Relaxed structures: SrCuGaSi2

One point defect at a time was put into SrCuGaSi2: Cu-on-Si antisite; Ga vacancy; C interstitial. The perfect cell has 25 atoms. Its lattice was held, and the atoms relaxed.

SrCuGaSi2 (I-4m2), relaxed in r2SCAN+D4:
{"group": "I-4m2", "cell": {"a": 4.269, "c": 9.985}, "sites": [["Cu", "2c", 0, 0.5, 0.25], ["Ga", "2d", 0, 0.5, 0.75], ["Si", "4e", 0, 0, 0.3806], ["Sr", "2a", 0, 0, 0]]}

A neutral Cu-on-Si antisite in SrCuGaSi2 (I-4m2), 25-atom cell, relaxed in r2SCAN:
25
Lattice="-6.4325 -2.1442 -5.0111 -6.4325 -2.1442 5.0111 -2.1442 6.4325 -5.0111" pbc="T T T"
Sr -8.598 4.28 -9.995
Ga -8.598 2.02 -7.48
Cu -6.433 4.288 -7.516
Si -8.586 4.271 -6.234
Sr -6.456 2.14 -5.059
Sr -10.699 2.153 -4.984
Si -12.864 0.005 -3.79
Si -8.577 0 -3.846
Si -4.29 -0.005 -3.79
Si -8.574 4.288 -3.836
Si -4.291 4.289 -3.836
Cu -4.37 2.154 -2.589
Cu -8.604 -2.154 -2.47
Ga -10.666 -0.03 -2.489
Ga -6.488 0.03 -2.489
Cu -8.55 2.154 -2.47
Ga -6.433 4.288 -2.516
Si -10.774 -2.165 -1.17
Cu -2.144 2.144 -1.15
Si -10.712 2.162 -1.223
Si -6.379 2.165 -1.17
Sr -8.577 0 0.02
Sr -4.265 0.005 -0.048
Cu -6.351 -0.01 2.422
Ga -8.555 -2.02 2.542

A neutral Cu-on-Si antisite in SrCuGaSi2 (I-4m2), 25-atom cell, relaxed in PBEsol:
25
Lattice="-6.3765 -2.1255 -4.979 -6.3765 -2.1255 4.979 -2.1255 6.3765 -4.979" pbc="T T T"
Sr -8.517 4.24 -9.929
Cu -6.377 4.251 -7.468
Ga -8.526 1.989 -7.429
Si -8.511 4.22 -6.203
Sr -6.391 2.123 -5.022
Sr -10.613 2.136 -4.95
Si -12.754 0.005 -3.762
Si -8.502 0 -3.826
Si -4.25 -0.005 -3.762
Si -8.502 4.243 -3.814
Si -4.251 4.259 -3.814
Cu -4.311 2.141 -2.565
Cu -8.533 -2.133 -2.46
Ga -10.577 -0.026 -2.472
Ga -6.427 0.026 -2.472
Cu -8.471 2.133 -2.46
Ga -6.377 4.251 -2.503
Si -10.681 -2.144 -1.164
Si -6.323 2.144 -1.164
Si -10.618 2.157 -1.224
Cu -2.126 2.126 -1.135
Sr -8.502 0 0.012
Sr -4.236 0.002 -0.043
Cu -6.316 -0.015 2.414
Ga -8.478 -1.989 2.529

A neutral Cu-on-Si antisite in SrCuGaSi2 (I-4m2), 25-atom cell, relaxed in r2SCAN+D4:
25
Lattice="-6.4038 -2.1346 -4.9927 -6.4038 -2.1346 4.9927 -2.1346 6.4038 -4.9927" pbc="T T T"
Sr -8.559 4.261 -9.959
Ga -8.56 2.012 -7.453
Cu -6.404 4.269 -7.488
Si -8.548 4.25 -6.211
Sr -10.652 2.143 -4.966
Sr -6.426 2.13 -5.039
Si -12.807 0.005 -3.777
Si -8.538 0 -3.834
Si -4.27 -0.005 -3.777
Si -8.537 4.267 -3.823
Si -4.271 4.271 -3.823
Cu -4.346 2.146 -2.577
Cu -8.567 -2.143 -2.463
Ga -10.619 -0.029 -2.48
Ga -6.458 0.029 -2.48
Cu -8.51 2.143 -2.463
Ga -6.404 4.269 -2.507
Si -10.726 -2.155 -1.165
Si -10.663 2.154 -1.219
Si -6.351 2.155 -1.165
Cu -2.135 2.135 -1.146
Sr -8.538 0 0.02
Sr -4.247 0.004 -0.047
Cu -6.327 -0.011 2.415
Ga -8.517 -2.012 2.533

A neutral Ga vacancy in SrCuGaSi2 (I-4m2), 25-atom cell, relaxed in r2SCAN:
{"group": "I-4", "cell": {"a": 9.589, "c": 10.022}, "sites": [["Cu", "2c", 0, 0.5, 0.25], ["Cu", "8g", 0.1002, 0.1989, 0.7524], ["Ga", "8g", 0.0897, 0.2056, 0.2529], ["Si", "4e", 0, 0, 0.1187], ["Si", "8g", 0.1039, 0.7043, 0.628], ["Si", "8g", 0.1062, 0.6991, 0.3873], ["Sr", "2b", 0, 0, 0.5], ["Sr", "8g", 0.0977, 0.6935, 0.9856]]}

A neutral Ga vacancy in SrCuGaSi2 (I-4m2), 25-atom cell, relaxed in PBEsol:
{"group": "I-4", "cell": {"a": 9.506, "c": 9.958}, "sites": [["Cu", "2c", 0, 0.5, 0.25], ["Cu", "8g", 0.1004, 0.1995, 0.7515], ["Ga", "8g", 0.0944, 0.2049, 0.2535], ["Si", "4e", 0, 0, 0.1198], ["Si", "8g", 0.099, 0.6966, 0.6301], ["Si", "8g", 0.1042, 0.7, 0.3876], ["Sr", "2b", 0, 0, 0.5], ["Sr", "8g", 0.0988, 0.6964, 0.9899]]}

A neutral Ga vacancy in SrCuGaSi2 (I-4m2), 25-atom cell, relaxed in r2SCAN+D4:
{"group": "I-4", "cell": {"a": 9.546, "c": 9.985}, "sites": [["Cu", "2c", 0, 0.5, 0.25], ["Cu", "8g", 0.1002, 0.1991, 0.7522], ["Ga", "8g", 0.0905, 0.2055, 0.2529], ["Si", "4e", 0, 0, 0.1188], ["Si", "8g", 0.103, 0.7031, 0.6282], ["Si", "8g", 0.1058, 0.6992, 0.3874], ["Sr", "2b", 0, 0, 0.5], ["Sr", "8g", 0.0979, 0.694, 0.9863]]}

A neutral C interstitial in SrCuGaSi2 (I-4m2), 25-atom cell, relaxed in r2SCAN:
26
Lattice="-6.4325 -2.1442 -5.0111 -6.4325 -2.1442 5.0111 -2.1442 6.4325 -5.0111" pbc="T T T"
Ga -8.78 2.1 -7.669
Cu -6.274 4.246 -7.681
Sr -10.632 2.319 -5.019
Sr -6.663 2.307 -5.046
Si -12.991 -0.071 -3.812
Si -8.77 -0.059 -3.817
Si -4.439 -0.011 -3.847
Si -4.486 4.143 -3.841
Si -8.748 4.181 -3.287
Cu -8.665 -2.27 -2.69
Ga -6.582 0.285 -2.613
Ga -10.866 0.141 -2.511
Cu -4.272 2.048 -2.494
Cu -8.547 1.958 -2.334
Ga -6.446 4.461 -2.338
Si -6.368 -2.006 -1.72
Si -10.66 -1.94 -1.173
Si -10.733 2.21 -1.173
Si -6.362 2.279 -1.159
Si -2.151 2.25 -1.175
C -6.495 -2.128 0.001
Sr -8.462 -0.132 0.024
Sr -4.51 -0.114 0.038
Sr -0.066 0.014 0.007
Ga -8.901 -2.06 2.634
Cu -6.373 0.053 2.705

A neutral C interstitial in SrCuGaSi2 (I-4m2), 25-atom cell, relaxed in PBEsol:
26
Lattice="-6.3765 -2.1255 -4.979 -6.3765 -2.1255 4.979 -2.1255 6.3765 -4.979" pbc="T T T"
Ga -8.731 2.077 -7.617
Cu -6.206 4.211 -7.634
Sr -10.533 2.3 -4.986
Sr -6.609 2.285 -5.02
Si -12.9 -0.076 -3.777
Si -8.698 -0.081 -3.783
Si -4.417 -0.021 -3.831
Si -4.47 4.086 -3.821
Si -8.688 4.142 -3.25
Cu -8.569 -2.265 -2.668
Ga -6.527 0.303 -2.594
Ga -10.784 0.155 -2.505
Cu -4.231 2.029 -2.475
Cu -8.466 1.936 -2.318
Ga -6.398 4.435 -2.319
Si -6.298 -1.979 -1.727
Si -10.546 -1.904 -1.175
Si -10.619 2.202 -1.169
Si -2.116 2.229 -1.165
Si -6.294 2.274 -1.145
C -6.43 -2.115 0.001
Sr -8.381 -0.133 0.025
Sr -4.473 -0.115 0.043
Sr -0.063 0.011 0.007
Ga -8.849 -2.038 2.615
Cu -6.308 0.047 2.682

A neutral C interstitial in SrCuGaSi2 (I-4m2), 25-atom cell, relaxed in r2SCAN+D4:
26
Lattice="-6.4038 -2.1346 -4.9927 -6.4038 -2.1346 4.9927 -2.1346 6.4038 -4.9927" pbc="T T T"
Cu -6.244 4.226 -7.653
Ga -8.74 2.09 -7.641
Sr -10.586 2.308 -5
Sr -6.633 2.296 -5.027
Si -12.934 -0.071 -3.799
Si -8.732 -0.061 -3.803
Si -4.42 -0.012 -3.833
Si -4.466 4.123 -3.829
Si -8.709 4.163 -3.27
Cu -8.625 -2.261 -2.679
Ga -6.553 0.285 -2.605
Ga -10.818 0.141 -2.503
Cu -4.253 2.04 -2.484
Cu -8.51 1.946 -2.326
Ga -6.416 4.441 -2.329
Si -6.339 -1.997 -1.717
Si -10.611 -1.931 -1.169
Si -10.684 2.202 -1.169
Si -2.142 2.241 -1.169
Si -6.334 2.269 -1.153
C -6.465 -2.118 0.002
Sr -8.425 -0.131 0.024
Sr -4.49 -0.114 0.038
Sr -0.065 0.015 0.006
Ga -8.862 -2.049 2.625
Cu -6.347 0.056 2.693
